Relaxed structures: BaMoO3

The amount of Ce in BaMoO3 was varied, by putting it in place of one Ba atom in cells of 40 and 20 atoms. In each cell the atoms and the lattice relaxed.

Ce substituting for Ba in BaMoO3 (Pm-3m), 12.5% Ce, relaxed in PBEsol (GPAW):
{"group": "Pm-3m", "cell": {"a": 8.011}, "sites": [["Ba", "1b", 0.5, 0.5, 0.5], ["Ba", "3c", 0, 0.5, 0.5], ["Ba", "3d", 0, 0, 0.5], ["Ce", "1a", 0, 0, 0], ["Mo", "8g", 0.2492, 0.2492, 0.2492], ["O", "12i", 0, 0.2434, 0.2434], ["O", "12j", 0.2488, 0.2488, 0.5]]}

Ce substituting for Ba in BaMoO3 (Pm-3m), 12.5% Ce, relaxed in r2SCAN (VASP):
{"group": "Pm-3m", "cell": {"a": 8.067}, "sites": [["Ba", "1b", 0.5, 0.5, 0.5], ["Ba", "3c", 0, 0.5, 0.5], ["Ba", "3d", 0, 0, 0.5], ["Ce", "1a", 0, 0, 0], ["Mo", "8g", 0.2493, 0.2493, 0.2493], ["O", "12i", 0, 0.2433, 0.2433], ["O", "12j", 0.2487, 0.2487, 0.5]]}

Ce substituting for Ba in BaMoO3 (Pm-3m), 12.5% Ce, relaxed in HSE06 (our DFT code):
{"group": "Pm-3m", "cell": {"a": 8.013}, "sites": [["Ba", "1b", 0.5, 0.5, 0.5], ["Ba", "3c", 0, 0.5, 0.5], ["Ba", "3d", 0, 0, 0.5], ["Ce", "1a", 0, 0, 0], ["Mo", "8g", 0.2495, 0.2495, 0.2495], ["O", "12i", 0, 0.2441, 0.2441], ["O", "12j", 0.2491, 0.2491, 0.5]]}

Ce substituting for Ba in BaMoO3 (Pm-3m), 25% Ce, spin-polarized, relaxed in PBEsol (GPAW):
{"group": "Im-3m", "cell": {"a": 7.995}, "sites": [["Ba", "6b", 0, 0, 0.5], ["Ce", "2a", 0, 0, 0], ["Mo", "8c", 0.25, 0.25, 0.25], ["O", "24h", 0, 0.2448, 0.2448]]}

Ce substituting for Ba in BaMoO3 (Pm-3m), 25% Ce, spin-polarized, relaxed in r2SCAN (VASP):
{"group": "Im-3m", "cell": {"a": 8.061}, "sites": [["Ba", "6b", 0, 0, 0.5], ["Ce", "2a", 0, 0, 0], ["Mo", "8c", 0.25, 0.25, 0.25], ["O", "24h", 0, 0.2449, 0.2449]]}
